Crystal record: In2Al2SbAs3 (P3m1)

In2Al2SbAs3 was built from In2Al2PAs3 (P3m1; itself made from AlAs by substitution) by replacing P by Sb.

Method
r2SCAN: meta-GGA DFT (VASP), gave the structure
HSE06: hybrid DFT (VASP), at the r2SCAN geometry
PBEsol: plane-wave DFT (GPAW), relaxed for itself

Computing times, on virtual CPUs of a shared AMD EPYC server
Method | k-points | One run
r2SCAN (VASP) | 10×10×3 | not given
r2SCAN (GPAW) | 10×10×3 | 27 min on 8 CPUs
PBEsol (GPAW) | 10×10×3 | 3.2 min on 6 CPUs
r2SCAN+D3(BJ) (GPAW) | 10×10×3 | 16 min on 8 CPUs
HSE06 (VASP) | 10×10×4 | not given
r2SCANh (VASP) | 5×5×2 | not given
One run is the wall time to compute the 8-atom cell from scratch, at fixed geometry with those k-points, plus any analysis of its bands, orbitals and charges, which differs between methods. HSE06 (VASP) takes its exact exchange from every second k-point along each axis.

Spin-orbit coupling is left out of the properties listed below, though the crystal holds Sb.

Structure
data_In2Al2SbAs3
_symmetry_space_group_name_H-M 'P3m1'
_symmetry_Int_Tables_number 156
_cell_length_a 4.244
_cell_length_b 4.244
_cell_length_c 13.996
_cell_angle_alpha 90
_cell_angle_beta 90
_cell_angle_gamma 120
loop_
_atom_site_label
_atom_site_fract_x
_atom_site_fract_y
_atom_site_fract_z
Al1 0.3333 0.6667 0.4951
Al2 0.6667 0.3333 0.7558
Sb1 0.3333 0.6667 0.6866
As1 0.3333 0.6667 0.1871
As2 0.6667 0.3333 0.4438
As3 0.6667 0.3333 0.9316
In1 0.3333 0.6667 0.9983
In2 0.6667 0.3333 0.2537

Properties
Method | Band gap (eV) | Formation energy (eV/atom) | Volume per atom (Å³) | Harmonic-mean electron mass (m_e)
r2SCAN | 0.56 | −0.385 | 27.28 | 0.068
HSE06 | 0.81 | n/a | n/a | n/a
PBEsol | 0.13 | −0.214 | 27.02 | n/a

In r2SCAN the gap is direct; the valence edge is mainly Sb p and As p; the conduction edge is mainly As s, In s and Al s. GAM in the program VASP disagrees on the formation energy, giving 0.113 eV/atom. RPA@r2SCAN in the program VASP has no result, as it didn't converge within the allowed steps. The tight-binding model GFN1-xTB has no result, as it failed a test of convergence.

Stability
At 0 K, GAM in the program VASP finds no imaginary vibration at the zone centre.